Relaxed structures: Ga5AlP4Sb2

In Ga5AlP4Sb2, every Al atom was replaced by B or In. Each began in the structure of Ga5AlP4Sb2, and the atoms and the lattice relaxed within its symmetry.

Ga5AlP4Sb2 (P3m1), relaxed in PBEsol+D3 (GPAW):
{"group": "P3m1", "cell": {"a": 3.985, "c": 19.821}, "sites": [["Al", "1a", 0, 0, 0.8274], ["Ga", "1a", 0, 0, 0.1715], ["Ga", "1a", 0, 0, 0.4862], ["Ga", "1c", "2/3", "1/3", 0.0151], ["Ga", "1c", "2/3", "1/3", 0.3289], ["Ga", "1c", "2/3", "1/3", 0.6724], ["P", "1a", 0, 0, 0.2917], ["P", "1c", "2/3", "1/3", 0.1343], ["P", "1c", "2/3", "1/3", 0.4493], ["P", "1c", "2/3", "1/3", 0.792], ["Sb", "1a", 0, 0, 0.6186], ["Sb", "1a", 0, 0, 0.9607]]}

Ga5AlP4Sb2 (P3m1), relaxed in MS1 (VASP):
{"group": "P3m1", "cell": {"a": 4.019, "c": 19.894}, "sites": [["Al", "1a", 0, 0, 0.8277], ["Ga", "1a", 0, 0, 0.1713], ["Ga", "1a", 0, 0, 0.4857], ["Ga", "1c", "2/3", "1/3", 0.0155], ["Ga", "1c", "2/3", "1/3", 0.3279], ["Ga", "1c", "2/3", "1/3", 0.6718], ["P", "1a", 0, 0, 0.2914], ["P", "1c", "2/3", "1/3", 0.1344], ["P", "1c", "2/3", "1/3", 0.4487], ["P", "1c", "2/3", "1/3", 0.7918], ["Sb", "1a", 0, 0, 0.6193], ["Sb", "1a", 0, 0, 0.9624]]}

Ga5AlP4Sb2 (P3m1), relaxed in r2SCAN0 (VASP):
{"group": "P3m1", "cell": {"a": 3.978, "c": 19.807}, "sites": [["Al", "1a", 0, 0, 0.8276], ["Ga", "1a", 0, 0, 0.1713], ["Ga", "1a", 0, 0, 0.4865], ["Ga", "1c", "2/3", "1/3", 0.015], ["Ga", "1c", "2/3", "1/3", 0.3291], ["Ga", "1c", "2/3", "1/3", 0.6726], ["P", "1a", 0, 0, 0.2912], ["P", "1c", "2/3", "1/3", 0.1338], ["P", "1c", "2/3", "1/3", 0.449], ["P", "1c", "2/3", "1/3", 0.7914], ["Sb", "1a", 0, 0, 0.6192], ["Sb", "1a", 0, 0, 0.9614]]}

Ga5AlP4Sb2 (P3m1), relaxed in optB88-vdW (SIESTA):
{"group": "P3m1", "cell": {"a": 4.069, "c": 20.21}, "sites": [["Al", "1a", 0, 0, 0.8275], ["Ga", "1a", 0, 0, 0.1716], ["Ga", "1a", 0, 0, 0.4858], ["Ga", "1c", "2/3", "1/3", 0.0152], ["Ga", "1c", "2/3", "1/3", 0.3287], ["Ga", "1c", "2/3", "1/3", 0.6726], ["P", "1a", 0, 0, 0.2914], ["P", "1c", "2/3", "1/3", 0.134], ["P", "1c", "2/3", "1/3", 0.4488], ["P", "1c", "2/3", "1/3", 0.7922], ["Sb", "1a", 0, 0, 0.6191], ["Sb", "1a", 0, 0, 0.9611]]}

Ga5BP4Sb2 (P3m1), unstable to distortion according to a learned potential, relaxed in PBEsol (VASP):
{"group": "P3m1", "cell": {"a": 3.872, "c": 19.522}, "sites": [["B", "1a", 0, 0, 0.83], ["Ga", "1a", 0, 0, 0.167], ["Ga", "1a", 0, 0, 0.4891], ["Ga", "1c", "2/3", "1/3", 0.0076], ["Ga", "1c", "2/3", "1/3", 0.3282], ["Ga", "1c", "2/3", "1/3", 0.6856], ["P", "1a", 0, 0, 0.2882], ["P", "1c", "2/3", "1/3", 0.127], ["P", "1c", "2/3", "1/3", 0.4495], ["P", "1c", "2/3", "1/3", 0.8047], ["Sb", "1a", 0, 0, 0.624], ["Sb", "1a", 0, 0, 0.9472]]}

Ga5BP4Sb2 (P3m1), unstable to distortion according to a learned potential, relaxed in MS1 (VASP):
{"group": "P3m1", "cell": {"a": 3.896, "c": 19.639}, "sites": [["B", "1a", 0, 0, 0.8317], ["Ga", "1a", 0, 0, 0.1663], ["Ga", "1a", 0, 0, 0.4907], ["Ga", "1c", "2/3", "1/3", 0.0062], ["Ga", "1c", "2/3", "1/3", 0.3277], ["Ga", "1c", "2/3", "1/3", 0.6845], ["P", "1a", 0, 0, 0.2876], ["P", "1c", "2/3", "1/3", 0.1259], ["P", "1c", "2/3", "1/3", 0.4498], ["P", "1c", "2/3", "1/3", 0.8037], ["Sb", "1a", 0, 0, 0.6254], ["Sb", "1a", 0, 0, 0.9486]]}

Ga5InP4Sb2 (P3m1), relaxed in PBEsol (VASP):
{"group": "P3m1", "cell": {"a": 4.042, "c": 20.064}, "sites": [["Ga", "1a", 0, 0, 0.1745], ["Ga", "1a", 0, 0, 0.4825], ["Ga", "1c", "2/3", "1/3", 0.0212], ["Ga", "1c", "2/3", "1/3", 0.3286], ["Ga", "1c", "2/3", "1/3", 0.6665], ["In", "1a", 0, 0, 0.8293], ["P", "1a", 0, 0, 0.2929], ["P", "1c", "2/3", "1/3", 0.1386], ["P", "1c", "2/3", "1/3", 0.4473], ["P", "1c", "2/3", "1/3", 0.7833], ["Sb", "1a", 0, 0, 0.6144], ["Sb", "1a", 0, 0, 0.9689]]}

Ga5InP4Sb2 (P3m1), relaxed in PBEsol+D3 (GPAW):
{"group": "P3m1", "cell": {"a": 4.031, "c": 20.042}, "sites": [["Ga", "1a", 0, 0, 0.174], ["Ga", "1a", 0, 0, 0.4837], ["Ga", "1c", "2/3", "1/3", 0.0197], ["Ga", "1c", "2/3", "1/3", 0.329], ["Ga", "1c", "2/3", "1/3", 0.6665], ["In", "1a", 0, 0, 0.8296], ["P", "1a", 0, 0, 0.2929], ["P", "1c", "2/3", "1/3", 0.1378], ["P", "1c", "2/3", "1/3", 0.448], ["P", "1c", "2/3", "1/3", 0.7842], ["Sb", "1a", 0, 0, 0.6148], ["Sb", "1a", 0, 0, 0.9677]]}

Ga5InP4Sb2 (P3m1), relaxed in MS1 (VASP):
{"group": "P3m1", "cell": {"a": 4.074, "c": 20.18}, "sites": [["Ga", "1a", 0, 0, 0.1734], ["Ga", "1a", 0, 0, 0.4822], ["Ga", "1c", "2/3", "1/3", 0.0198], ["Ga", "1c", "2/3", "1/3", 0.3277], ["Ga", "1c", "2/3", "1/3", 0.668], ["In", "1a", 0, 0, 0.8309], ["P", "1a", 0, 0, 0.2919], ["P", "1c", "2/3", "1/3", 0.1374], ["P", "1c", "2/3", "1/3", 0.4467], ["P", "1c", "2/3", "1/3", 0.7848], ["Sb", "1a", 0, 0, 0.6156], ["Sb", "1a", 0, 0, 0.9696]]}

Ga5InP4Sb2 (P3m1), relaxed in r2SCAN0 (VASP):
{"group": "P3m1", "cell": {"a": 4.029, "c": 20.046}, "sites": [["Ga", "1a", 0, 0, 0.1741], ["Ga", "1a", 0, 0, 0.4846], ["Ga", "1c", "2/3", "1/3", 0.0196], ["Ga", "1c", "2/3", "1/3", 0.3293], ["Ga", "1c", "2/3", "1/3", 0.6664], ["In", "1a", 0, 0, 0.8291], ["P", "1a", 0, 0, 0.2924], ["P", "1c", "2/3", "1/3", 0.1374], ["P", "1c", "2/3", "1/3", 0.4477], ["P", "1c", "2/3", "1/3", 0.7833], ["Sb", "1a", 0, 0, 0.6156], ["Sb", "1a", 0, 0, 0.9684]]}

Ga5InP4Sb2 (P3m1), relaxed in optB88-vdW (SIESTA):
{"group": "P3m1", "cell": {"a": 4.126, "c": 20.468}, "sites": [["Ga", "1a", 0, 0, 0.1744], ["Ga", "1a", 0, 0, 0.4833], ["Ga", "1c", "2/3", "1/3", 0.0203], ["Ga", "1c", "2/3", "1/3", 0.3287], ["Ga", "1c", "2/3", "1/3", 0.6664], ["In", "1a", 0, 0, 0.8295], ["P", "1a", 0, 0, 0.2927], ["P", "1c", "2/3", "1/3", 0.138], ["P", "1c", "2/3", "1/3", 0.4474], ["P", "1c", "2/3", "1/3", 0.7836], ["Sb", "1a", 0, 0, 0.6151], ["Sb", "1a", 0, 0, 0.9688]]}
